Computed properties of CsGeTeS2 (P1)

CsGeTeS2 was built from CsSnS3 (P-1) by replacing 33.3% of the S by Te in an ordered pattern, then replacing Sn by Ge.

Our DFT code relaxed the cell in r2SCAN, with our DFT code's soft PAW datasets, plane waves to 500 eV, Gaussian smearing of 0.02 eV. A copy was also relaxed with the hybrid HSE06 (VASP).

Computing times, on virtual CPUs of a shared AMD EPYC server
Method | k-points | One run
r2SCAN (our DFT code) | 4×4×4 | 3.1 min on 1 CPU
r2SCAN+SOC (our DFT code) | 4×4×4 | 3 min on 4 CPUs
r2SCAN-L (VASP) | 4×4×4 | not given
HSE06 (VASP) | 2×2×2 | not given
One run is the wall time to compute the 10-atom cell from scratch, at fixed geometry with those k-points, plus any analysis of its bands, orbitals and charges, which differs between methods. Semilocal runs correct the energies, forces and stresses of HSE06 (VASP) for a coarse k-mesh, and a single run's time leaves them out.

An atom moved by 1.5 Å as the cell relaxed, so its bonds may not be those that it was built with. The cell's proportions changed by 54% as it relaxed. Spin-orbit coupling is left out of the properties listed below, though the crystal holds Te. The formation energy's elemental references include the S8 molecule. The HSE06 k-mesh is coarse, which can put its gap about 0.05 eV off.

Property | Method and value
Band gap (eV) | r2SCAN gives 1.50, HSE06 gives 2.11
Formation energy (eV/atom) | r2SCAN gives −0.697, HSE06 gives −0.639
Volume per atom (Å³) | r2SCAN gives 36.09, HSE06 gives 37.14
Mean static permittivity | r2SCAN gives 8.2

In r2SCAN the valence edge is mainly Te p; the conduction edge is mainly Te p and Ge s. Local-orbital optB88-vdW in the program CP2K disagrees on the band gap, giving 0.97 eV. Local-orbital PBEsol+D3(BJ) in the program SIESTA has no result, as it relaxes the parent to another structure. MS-B86bl in the program VASP has no result, as its relaxation didn't settle in 14 steps.

At 0 K, r2SCAN finds no imaginary vibration at the zone centre.

data_CsGeTeS2
_symmetry_space_group_name_H-M 'P1'
_symmetry_Int_Tables_number 1
_cell_length_a 7.218
_cell_length_b 7.497
_cell_length_c 7.606
_cell_angle_alpha 84.51
_cell_angle_beta 66.71
_cell_angle_gamma 72.75
loop_
_atom_site_label
_atom_site_fract_x
_atom_site_fract_y
_atom_site_fract_z
S1 0.602 0.911 0.4524
S2 0.3129 0.0869 0.6281
Te1 0.1845 0.7995 0.3157
S3 0.816 0.2184 0.6068
Te2 0.7233 0.7736 0.9279
S4 0.2441 0.335 0.1938
Ge1 0.8176 0.9131 0.6046
Ge2 0.1606 0.1368 0.4049
Cs1 0.3358 0.5926 0.7701
Cs2 0.8032 0.2332 0.0955